Crystal record: Na3B2V3O12 (P31m)

The starting structure is that of K3B2Nb3O12 (P31m), with Nb replaced by V, and K replaced by Na.

Method
VASP relaxed the atoms and the lattice in PBE+U, with PBE PAW potentials (B, O, Na_pv, V_pv), a 520 eV cutoff, Gaussian smearing of 0.05 eV, U = 3.25 eV on V d and 3×3×5 k-points along the computed cell's own vectors. r2SCAN was run once at that geometry, with no U, from the same starting spins. The spins are collinear and spin–orbit coupling is left out, so no moment has an orbital part. An atom's moment is the part within a sphere round it, so the atoms' moments needn't add up to the cell's.

Computing times, on virtual CPUs of a shared server
Method | k-points | Work | Runs | Total CPU time
PBE+U (VASP) | 3×3×5 | 1 cell of 20 atoms, relaxed | 5 | 43 min
r2SCAN (VASP) | 3×3×5 | 1 cell of 20 atoms, fixed geometry | 1 | 30 min
A total includes any relaxation, mostly from another method's geometry, and further runs for band edges, spin states, other properties or references, whose cells and meshes can differ.

A machine-learned potential finds that the relaxed structure, once disturbed, distorts and gains about 24 meV per atom or more. The atoms moved far, or the cell changed much in shape, as it relaxed. So its bonds may not be those of the starting structure. The PBE+U formation energy is against the pure elements, each relaxed by the same method but with no U on V. It includes the fitted corrections of Wang et al. (2021) that the Materials Project uses: −0.687 eV for each O and −1.700 eV for each V. In a test on known compounds, such values lay typically 0.05 eV per atom from measured enthalpies, and over 0.18 in one case of ten. It doesn't show whether the crystal is stable against other compounds.

Results
Net spin moment of the 20-atom cell: PBE+U gives 0.00 μB, r2SCAN gives 0.00 μB
Formation energy: PBE+U gives −2.402 eV/atom
Volume: PBE+U gives 14.37 Å³ per atom

In PBE+U the state given has no atom with a moment of 0.1 μB or more, and a gap at the computed k-points. Its spins started with sizes of 3 μB on V. The crystal was first relaxed from a start with parallel spins, and one other pattern of signs was then tried at that geometry. That ended with much the same moments as the first. An order that wasn't tried may lie lower. The relaxation kept the symmetry of the atoms and their starting spins. Any distortions of under 0.02 Å were then averaged out.

Structure
The crystal is trigonal (P31m). Its 20-atom cell in fractional coordinates:
a, b, c = 8.264, 8.264, 4.858 Å; α, β, γ = 90°, 90°, 120°
B 0.3333 0.6667 0.9323
B 0.6667 0.3333 0.9323
O 0.2819 0 0.394
O 0.3081 0.8186 0.9162
O 0.1814 0.4895 0.9162
O 0.8216 0 0.0101
O 0.8186 0.3081 0.9162
O 0.5105 0.6919 0.9162
O 0 0.8216 0.0101
O 0.1784 0.1784 0.0101
O 0.6919 0.5105 0.9162
O 0.7181 0.7181 0.394
O 0.4895 0.1814 0.9162
O 0 0.2819 0.394
Na 0 0.6093 0.6854
Na 0.6093 0 0.6854
Na 0.3907 0.3907 0.6854
V 0.2488 0 0.0614
V 0.7512 0.7512 0.0614
V 0 0.2488 0.0614

Spin moments in μB, in the same order of atoms:
PBE+U: 0.00 0.00 0.00 0.00 0.00 0.00 0.00 0.00 0.00 0.00 0.00 0.00 0.00 0.00 0.00 0.00 0.00 0.00 0.00 0.00
r2SCAN: 0.00 0.00 0.00 0.00 0.00 0.00 0.00 0.00 0.00 0.00 0.00 0.00 0.00 0.00 0.00 0.00 0.00 0.00 0.00 0.00